Relaxed structures: Zr2Ti4GeAs2

Hydrostatic pressure was applied to Zr2Ti4GeAs2. The atoms and the lattice relaxed at each pressure.

Zr2Ti4GeAs2 (Amm2), relaxed in r2SCAN (VASP):
{"group": "Amm2", "cell": {"a": 3.694, "b": 12.299, "c": 7.029}, "sites": [["As", "4e", 0.5, 0.1634, 0.4924], ["Ge", "2a", 0, 0, 0.0203], ["Ti", "2a", 0, 0, 0.5837], ["Ti", "2b", 0.5, 0, 0.2618], ["Ti", "4d", 0, 0.2015, 0.2035], ["Zr", "4e", 0.5, 0.1287, 0.8712]]}

Zr2Ti4GeAs2 (Amm2), relaxed in PBEsol (GPAW):
{"group": "Amm2", "cell": {"a": 3.631, "b": 12.229, "c": 6.983}, "sites": [["As", "4e", 0.5, 0.1649, 0.4919], ["Ge", "2a", 0, 0, 0.0237], ["Ti", "2a", 0, 0, 0.5822], ["Ti", "2b", 0.5, 0, 0.2662], ["Ti", "4d", 0, 0.2024, 0.2024], ["Zr", "4e", 0.5, 0.1281, 0.8697]]}

Zr2Ti4GeAs2 (Amm2), at 1.5 GPa, relaxed in r2SCAN (VASP):
{"group": "Amm2", "cell": {"a": 3.676, "b": 12.264, "c": 7.006}, "sites": [["As", "4e", 0.5, 0.1636, 0.4923], ["Ge", "2a", 0, 0, 0.0209], ["Ti", "2a", 0, 0, 0.5835], ["Ti", "2b", 0.5, 0, 0.2625], ["Ti", "4d", 0, 0.2017, 0.2033], ["Zr", "4e", 0.5, 0.1287, 0.871]]}

Zr2Ti4GeAs2 (Amm2), at 1.5 GPa, relaxed in PBEsol (GPAW):
{"group": "Amm2", "cell": {"a": 3.613, "b": 12.195, "c": 6.962}, "sites": [["As", "4e", 0.5, 0.1652, 0.4917], ["Ge", "2a", 0, 0, 0.0245], ["Ti", "2a", 0, 0, 0.582], ["Ti", "2b", 0.5, 0, 0.2671], ["Ti", "4d", 0, 0.2026, 0.2022], ["Zr", "4e", 0.5, 0.1279, 0.8693]]}

Zr2Ti4GeAs2 (Amm2), at 3 GPa, relaxed in r2SCAN (VASP):
{"group": "Amm2", "cell": {"a": 3.659, "b": 12.229, "c": 6.985}, "sites": [["As", "4e", 0.5, 0.1637, 0.4922], ["Ge", "2a", 0, 0, 0.0214], ["Ti", "2a", 0, 0, 0.5834], ["Ti", "2b", 0.5, 0, 0.263], ["Ti", "4d", 0, 0.2019, 0.2031], ["Zr", "4e", 0.5, 0.1287, 0.8708]]}

Zr2Ti4GeAs2 (Amm2), at 3 GPa, relaxed in PBEsol (GPAW):
{"group": "Amm2", "cell": {"a": 3.595, "b": 12.163, "c": 6.943}, "sites": [["As", "4e", 0.5, 0.1655, 0.4916], ["Ge", "2a", 0, 0, 0.0254], ["Ti", "2a", 0, 0, 0.5816], ["Ti", "2b", 0.5, 0, 0.268], ["Ti", "4d", 0, 0.2027, 0.2019], ["Zr", "4e", 0.5, 0.1278, 0.869]]}

Zr2Ti4GeAs2 (Amm2), at 4.5 GPa, relaxed in r2SCAN (VASP):
{"group": "Amm2", "cell": {"a": 3.643, "b": 12.196, "c": 6.964}, "sites": [["As", "4e", 0.5, 0.1639, 0.4921], ["Ge", "2a", 0, 0, 0.0218], ["Ti", "2a", 0, 0, 0.5832], ["Ti", "2b", 0.5, 0, 0.2636], ["Ti", "4d", 0, 0.202, 0.2029], ["Zr", "4e", 0.5, 0.1286, 0.8706]]}

Zr2Ti4GeAs2 (Amm2), at 4.5 GPa, relaxed in PBEsol (GPAW):
{"group": "Amm2", "cell": {"a": 3.578, "b": 12.132, "c": 6.925}, "sites": [["As", "4e", 0.5, 0.1658, 0.4914], ["Ge", "2a", 0, 0, 0.0263], ["Ti", "2a", 0, 0, 0.5813], ["Ti", "2b", 0.5, 0, 0.269], ["Ti", "4d", 0, 0.2028, 0.2017], ["Zr", "4e", 0.5, 0.1276, 0.8686]]}
